Ba3SrN4Cl2 (P1)

Ba3SrN4Cl2 was modelled from Sr2N2I (C2/c) by replacing 75% of the Sr by Ba in an ordered pattern, then replacing I by Cl.

Our DFT code relaxed the cell in r2SCAN, with our DFT code's soft PAW datasets, plane waves to 500 eV, Gaussian smearing of 0.1 eV. A copy was also relaxed with the hybrid HSE06 (our DFT code), PBEsol (our DFT code) and the machine-learned potential PET-OMat-S.

Computing times, on virtual CPUs of a shared AMD EPYC server
Method | k-points | One run
r2SCAN (our DFT code) | 8×5×4 | 3 min on 1 CPU
PBEsol (our DFT code) | 8×5×4 | 1.7 min on 1 CPU
r2SCAN+rVV10 (VASP) | 8×5×4 | not given
HSE06 (our DFT code) | 8×5×4 | 2 min on 4 CPUs
PET-OMat-S | n/a | under 1 s on 1 CPU
One run is the wall time to compute the 10-atom cell from scratch, at fixed geometry with those k-points, plus any analysis of its bands, orbitals and charges, which differs between methods.

HSE06 tends to make a metal's bands too wide and its moments too large, so a GGA is often nearer to measurement. The density of states is a broadened average over interpolated bands, and can be 20% or more from the value at the Fermi level itself.

Triclinic, P1 (No. 1), with a = 4.247 Å, b = 7.106 Å, c = 7.973 Å, α = 101.6°, β = 105.4°, γ = 90.1°
N (0.136, 0.468, 0.545), (0.870, 0.517, 0.445), (0.577, 0.032, 0.443), (0.406, 0.979, 0.540)
Ba (0.055, 0.847, 0.705), (0.352, 0.651, 0.285), (0.656, 0.348, 0.714)
Sr (0.944, 0.156, 0.302)
Cl (0.719, 0.766, 0.005), (0.284, 0.237, 0.017)

Property | Method and value
Formation energy (eV/atom) | r2SCAN gives −1.417, HSE06 gives −1.210, PBEsol gives −1.332, PET-OMat-S gives −1.266
Volume per atom (Å³) | r2SCAN gives 22.69, HSE06 gives 22.77, PBEsol gives 21.73, PET-OMat-S gives 23.54
Bulk modulus (GPa) | PBEsol gives 45, PET-OMat-S gives 35
Density of states at E_F (states/eV per atom) | r2SCAN gives 0.44, HSE06 gives 0.14, PBEsol gives 0.46
Shear modulus (GPa) | PBEsol gives 22, PET-OMat-S gives 19
Debye temperature from elasticity (K) | PBEsol gives 255, PET-OMat-S gives 240

It has no band gap in r2SCAN, and the states at the Fermi level are mainly N p. It has none in HSE06 either.

At 0 K, r2SCAN finds no imaginary vibration at the zone centre.